Relaxed structures: TiPtSe4

In TiPtSe4, every Pt atom was replaced by Mo or Hf. Each began in the structure of TiPtSe4, and the atoms and the lattice relaxed within its symmetry.

TiHfSe4 (P-3m1), held on the lattice of TiPtSe4, relaxed in rev-vdW-DF2 (VASP):
{"group": "P-3m1", "cell": {"a": 3.659, "c": 11.122}, "sites": [["Hf", "1a", 0, 0, 0], ["Se", "2d", "1/3", "2/3", 0.3696], ["Se", "2d", "1/3", "2/3", 0.8575], ["Ti", "1b", 0, 0, 0.5]]}
